Relaxed structures: CaLa2Zn

One point defect at a time was put into CaLa2Zn: Zn vacancy; La vacancy; N interstitial. The perfect cell has 32 atoms. Its lattice was held, and the atoms relaxed.

CaLa2Zn (P4/mmm), relaxed in r2SCAN+SOC:
{"group": "P4/mmm", "cell": {"a": 3.871, "c": 9.085}, "sites": [["Ca", "1a", 0, 0, 0], ["La", "2h", 0.5, 0.5, 0.3179], ["Zn", "1b", 0, 0, 0.5]]}

A neutral Zn vacancy in CaLa2Zn (P4/mmm), 32-atom cell, relaxed in r2SCAN:
{"group": "I4/mmm", "cell": {"a": 10.952, "c": 18.174}, "sites": [["Ca", "4d", 0, 0.5, 0.25], ["Ca", "4e", 0, 0, 0.2487], ["Ca", "8f", 0.25, 0.25, 0.25], ["La", "16n", 0, 0.2462, 0.4121], ["La", "16n", 0, 0.2504, 0.0896], ["Zn", "2a", 0, 0, 0], ["Zn", "4c", 0, 0.5, 0], ["Zn", "8h", 0.2484, 0.2484, 0.5]]}

A neutral Zn vacancy in CaLa2Zn (P4/mmm), 32-atom cell, relaxed in PBEsol:
{"group": "I4/mmm", "cell": {"a": 10.773, "c": 17.386}, "sites": [["Ca", "4d", 0, 0.5, 0.25], ["Ca", "4e", 0, 0, 0.248], ["Ca", "8f", 0.25, 0.25, 0.25], ["La", "16n", 0, 0.2461, 0.409], ["La", "16n", 0, 0.2504, 0.0932], ["Zn", "2a", 0, 0, 0], ["Zn", "4c", 0, 0.5, 0], ["Zn", "8h", 0.2493, 0.2493, 0.5]]}

A neutral Zn vacancy in CaLa2Zn (P4/mmm), 32-atom cell, relaxed in r2SCAN+SOC:
{"group": "I4/mmm", "cell": {"a": 10.948, "c": 18.169}, "sites": [["Ca", "4d", 0, 0.5, 0.25], ["Ca", "4e", 0, 0, 0.2487], ["Ca", "8f", 0.25, 0.25, 0.25], ["La", "16n", 0, 0.2462, 0.4119], ["La", "16n", 0, 0.2504, 0.0898], ["Zn", "2a", 0, 0, 0], ["Zn", "4c", 0, 0.5, 0], ["Zn", "8h", 0.2485, 0.2485, 0.5]]}

A neutral La vacancy in CaLa2Zn (P4/mmm), 32-atom cell, relaxed in r2SCAN:
{"group": "I4mm", "cell": {"a": 10.952, "c": 18.174}, "sites": [["Ca", "8d", 0, 0.2469, 0.2481], ["Ca", "8d", 0, 0.2501, 0.7493], ["La", "2a", 0, 0, 0.4119], ["La", "2a", 0, 0, 0.59], ["La", "2a", 0, 0, 0.9216], ["La", "4b", 0, 0.5, 0.0923], ["La", "4b", 0, 0.5, 0.411], ["La", "8c", 0.2465, 0.2465, 0.0858], ["La", "8c", 0.2491, 0.2491, 0.4093], ["Zn", "8d", 0, 0.2494, 0], ["Zn", "8d", 0, 0.2503, 0.5015]]}

A neutral La vacancy in CaLa2Zn (P4/mmm), 32-atom cell, relaxed in PBEsol:
{"group": "I4mm", "cell": {"a": 10.773, "c": 17.386}, "sites": [["Ca", "8d", 0, 0.2441, 0.2464], ["Ca", "8d", 0, 0.2477, 0.75], ["La", "2a", 0, 0, 0.4109], ["La", "2a", 0, 0, 0.5928], ["La", "2a", 0, 0, 0.9244], ["La", "4b", 0, 0.5, 0.1004], ["La", "4b", 0, 0.5, 0.4043], ["La", "8c", 0.249, 0.249, 0.0886], ["La", "8c", 0.2495, 0.2495, 0.4051], ["Zn", "8d", 0, 0.2537, 0.501], ["Zn", "8d", 0, 0.2545, 0.0011]]}

A neutral La vacancy in CaLa2Zn (P4/mmm), 32-atom cell, relaxed in r2SCAN+SOC:
{"group": "I4mm", "cell": {"a": 10.948, "c": 18.169}, "sites": [["Ca", "8d", 0, 0.247, 0.2482], ["Ca", "8d", 0, 0.2501, 0.7493], ["La", "2a", 0, 0, 0.4115], ["La", "2a", 0, 0, 0.5904], ["La", "2a", 0, 0, 0.9218], ["La", "4b", 0, 0.5, 0.0925], ["La", "4b", 0, 0.5, 0.4109], ["La", "8c", 0.2465, 0.2465, 0.086], ["La", "8c", 0.2491, 0.2491, 0.409], ["Zn", "8d", 0, 0.2496, 0], ["Zn", "8d", 0, 0.2503, 0.5014]]}

A neutral N interstitial in CaLa2Zn (P4/mmm), 32-atom cell, relaxed in r2SCAN:
{"group": "I4/mmm", "cell": {"a": 10.952, "c": 18.174}, "sites": [["Ca", "8i", 0, 0.2522, 0], ["Ca", "8j", 0, 0.2361, 0.5], ["La", "4e", 0, 0, 0.1626], ["La", "4e", 0, 0, 0.3646], ["La", "8g", 0, 0.5, 0.1611], ["La", "16m", 0.2453, 0.2453, 0.1622], ["N", "2b", 0, 0, 0.5], ["Zn", "16n", 0, 0.2441, 0.2571]]}

A neutral N interstitial in CaLa2Zn (P4/mmm), 32-atom cell, relaxed in PBEsol:
{"group": "I4/mmm", "cell": {"a": 10.773, "c": 17.386}, "sites": [["Ca", "8i", 0, 0.2509, 0], ["Ca", "8j", 0, 0.2372, 0.5], ["La", "4e", 0, 0, 0.1594], ["La", "4e", 0, 0, 0.3614], ["La", "8g", 0, 0.5, 0.1571], ["La", "16m", 0.2457, 0.2457, 0.159], ["N", "2b", 0, 0, 0.5], ["Zn", "16n", 0, 0.2463, 0.2557]]}

A neutral N interstitial in CaLa2Zn (P4/mmm), 32-atom cell, relaxed in r2SCAN+SOC:
{"group": "I4/mmm", "cell": {"a": 10.948, "c": 18.169}, "sites": [["Ca", "8i", 0, 0.2521, 0], ["Ca", "8j", 0, 0.2361, 0.5], ["La", "4e", 0, 0, 0.1627], ["La", "4e", 0, 0, 0.3646], ["La", "8g", 0, 0.5, 0.1609], ["La", "16m", 0.2453, 0.2453, 0.162], ["N", "2b", 0, 0, 0.5], ["Zn", "16n", 0, 0.2442, 0.2571]]}
